Relaxed structures: Si2CGe

In Si2CGe, one C atom in 9 was replaced by P or S. All runs used one cell of 36 atoms, in which the atoms and the lattice relaxed.

P substituting for C in Si2CGe (P3m1), 1 in 9, relaxed in PBE (GPAW):
{"group": "R3m", "cell": {"a": 10.785, "c": 17.927}, "sites": [["C", "3a", 0, 0, 0.4183], ["C", "3a", 0, 0, 0.7544], ["C", "18c", 0.0029, 0.3304, 0.4199], ["Ge", "9b", 0.0816, 0.5408, 0.7921], ["Ge", "9b", 0.1098, 0.5549, 0.4545], ["Ge", "9b", 0.1106, 0.2212, 0.4551], ["P", "3a", 0, 0, 0.0864], ["Si", "3a", 0, 0, 0.3097], ["Si", "3a", 0, 0, 0.6464], ["Si", "3a", 0, 0, 0.9597], ["Si", "9b", 0.1022, 0.5511, 0.5896], ["Si", "9b", 0.1084, 0.5542, 0.9262], ["Si", "9b", 0.1106, 0.2213, 0.5925], ["Si", "18c", 0.0002, 0.3326, 0.6459]]}

S substituting for C in Si2CGe (P3m1), 1 in 9, relaxed in PBE (GPAW):
{"group": "R3m", "cell": {"a": 10.851, "c": 17.838}, "sites": [["C", "3a", 0, 0, 0.0882], ["C", "3a", 0, 0, 0.7506], ["C", "18c", 0.0035, 0.3285, 0.753], ["Ge", "9b", 0.0682, 0.5341, 0.1255], ["Ge", "9b", 0.1099, 0.2198, 0.7885], ["Ge", "9b", 0.1109, 0.5555, 0.788], ["S", "3a", 0, 0, 0.4214], ["Si", "3a", 0, 0, 0.2948], ["Si", "3a", 0, 0, 0.6412], ["Si", "3a", 0, 0, 0.98], ["Si", "9b", 0.1033, 0.5516, 0.9243], ["Si", "9b", 0.108, 0.554, 0.2587], ["Si", "9b", 0.1104, 0.2208, 0.9263], ["Si", "18c", 0.0012, 0.334, 0.6453]]}
